Relaxed structures: CoCO3

In CoCO3, every Co atom was replaced by Ca or Fe. Each began in the structure of CoCO3, and the atoms and the lattice relaxed within its symmetry.

CoCO3 (R-3c), spin-polarized, not the ground state, relaxed in PBEsol (Quantum ESPRESSO):
{"group": "R-3c", "cell": {"a": 4.607, "c": 14.611}, "sites": [["C", "6a", 0, 0, 0.25], ["Co", "6b", 0, 0, 0], ["O", "18e", 0, 0.2807, 0.25]]}

FeCO3 (R-3c), held on the lattice of CoCO3, spin-polarized, relaxed in PBEsol (Quantum ESPRESSO):
{"group": "R-3c", "cell": {"a": 4.607, "c": 14.611}, "sites": [["C", "6a", 0, 0, 0.25], ["Fe", "6b", 0, 0, 0], ["O", "18e", 0, 0.2799, 0.25]]}
